Relaxed structures: GeC

The crystal structure of GeC was changed from Cm to rocksalt, NiAs type or zinc blende. The composition was held, and the atoms and the lattice relaxed within each structure's symmetry.

GeC (Fm-3m), relaxed in PBEsol (VASP):
{"group": "Fm-3m", "cell": {"a": 4.344}, "sites": [["C", "4b", 0, 0, 0.5], ["Ge", "4a", 0, 0, 0]]}

GeC (P63/mmc), unstable to distortion according to a learned potential, relaxed in PBEsol (VASP):
{"group": "P6_3/mmc", "cell": {"a": 3.047, "c": 5.203}, "sites": [["C", "2c", "1/3", "2/3", 0.25], ["Ge", "2a", 0, 0, 0]]}
